Computed properties of Ag3Ga2 (C2/m)

Ag3Ga2 was modelled from Ag3Al2 (C2/m) by replacing Al by Ga.

r2SCAN: meta-GGA DFT (VASP), gave the structure
PBEsol: plane-wave DFT (VASP), relaxed for itself
MACE-MPA-0: machine-learned potential, relaxed for itself

Computing times, on virtual CPUs of a shared AMD EPYC server
Method | k-points | One run
r2SCAN (VASP) | 11×11×4 | not given
r2SCAN (GPAW) | 11×11×4 | 22 min on 8 CPUs
PBEsol (VASP) | 11×11×4 | not given
MACE-MPA-0 | n/a | under 1 s on 1 CPU
One run is the wall time to compute the 10-atom cell from scratch, at fixed geometry with those k-points, plus any analysis of its bands, orbitals and charges, which differs between methods.

The density of states is a broadened average over interpolated bands, and can be 20% or more from the value at the Fermi level itself.

The crystal is monoclinic (C2/m). Its primitive cell in extended XYZ format, in Å:
10
Lattice="0 -2.8568 0 -7.4377 1.4284 -0.1023 1.8439 0 -8.0115" pbc="T T T"
Ga -3.682 -1.428 -3.29
Ga -1.912 0 -4.823
Ga -0.777 -1.428 -2.347
Ga -4.817 0 -5.767
Ag 0 0 0
Ag 0.922 0 -4.006
Ag -2.866 -1.428 -7.233
Ag -2.728 0 -0.881
Ag -0.119 -1.428 -6.384
Ag -5.475 0 -1.73

Formation energy (eV/atom): r2SCAN gives 0.039, PBEsol gives −0.021, MACE-MPA-0 gives −0.016
Volume per atom (Å³): r2SCAN gives 17.08, PBEsol gives 16.58, MACE-MPA-0 gives 17.77
Bulk modulus (GPa): MACE-MPA-0 gives 64
Density of states within 0.4 eV of E_F (states/eV per atom): r2SCAN gives 0.30, PBEsol gives 0.31

It has no band gap in r2SCAN. With 15×15×6 k-points in place of 11×11×4, r2SCAN gives a density of states within 0.4 eV of E_F of 0.26 states/eV per atom.

At 0 K, MACE-MPA-0 finds no imaginary vibration in a supercell of 40 atoms. In r2SCAN it is unstable against its elements.